Y3CoO (P4/mbm)

Y3CoO was built from Sc3CuO (P4/mbm) by replacing Sc by Y, then replacing Cu by Co.

Structure relaxed by r2SCAN in our DFT code. Also run on that structure: the hybrid HSE06 (our DFT code). Relaxed separately: PBEsol (our DFT code).

Computing times, on virtual CPUs of a shared AMD EPYC server
Method | k-points | One run
r2SCAN (our DFT code) | 5×5×7 | 47 s on 1 CPU
r2SCAN (VASP) | 5×5×7 | not given
PBEsol (our DFT code) | 5×5×7 | 28 s on 1 CPU
v2-sregTM (VASP) | 5×5×7 | not given
LAK (VASP) | 5×5×7 | not given
HSE06 (our DFT code) | 5×5×7 | 57 s on 6 CPUs
PBEsol+DMFT (w2dynamics) | 8×6×6 | not given
One run is the wall time to compute the 10-atom cell from scratch, at fixed geometry with those k-points, plus any analysis of its bands, orbitals and charges, which differs between methods. DMFT's k-points and times are for primitive cells, which can have fewer atoms, and one run covers its bands and all the iterations of its loop.

A machine-learned potential finds that this structure, once disturbed, distorts and gains at least 19 meV per atom. The properties listed below are for a state with no moment on Co. HSE06 tends to make a metal's bands too wide and its moments too large, so a GGA is often nearer to measurement. The density of states is a broadened average over interpolated bands, and can be 20% or more from the value at the Fermi level itself.

The crystal is tetragonal (P4/mbm). Its primitive cell in JSON:
{"lattice_angstrom": [[6.4869, 0.0, 0.0], [0.0, 6.4869, 0.0], [0.0, 0.0, 4.6649]], "species": ["O", "O", "Y", "Y", "Y", "Y", "Y", "Y", "Co", "Co"], "fractional": [[0.0, 0.0, 0.5], [0.5, 0.5, 0.5], [0.0, 0.0, 0.0], [0.5, 0.5, 0.0], [0.1771, 0.6771, 0.5], [0.8229, 0.3229, 0.5], [0.3229, 0.1771, 0.5], [0.6771, 0.8229, 0.5], [0.0, 0.5, 0.0], [0.5, 0.0, 0.0]]}

Property | r2SCAN | HSE06 | PBEsol
Formation energy (eV/atom) | −1.215 | n/a | −1.208
Volume per atom (Å³) | 19.63 | n/a | 19.00
Bulk modulus (GPa) | n/a | n/a | 96
Density of states at E_F (states/eV per atom) | 0.70 | 0.47 | 0.84

It has no band gap in r2SCAN, and the states at the Fermi level are mainly Y d and Co d. It has none in HSE06 either. Dynamical mean-field theory (PBEsol+DMFT in w2dynamics; U = 8.1 eV and J = 0.88 eV on Co d; a static U of 8 eV on O p) describes the paramagnet at 600 K. Such results depend on U and J, and some true Mott insulators stay metals. The paramagnet is a Fermi liquid. It has a mass enhancement of 1.2 and no large unscreened d moment.

At 0 K, PBEsol finds no imaginary vibration at the zone centre, though the machine-learned potential PET-OMat-S finds it unstable, with imaginary vibration in a supercell of 80 atoms (down to 39i cm⁻¹).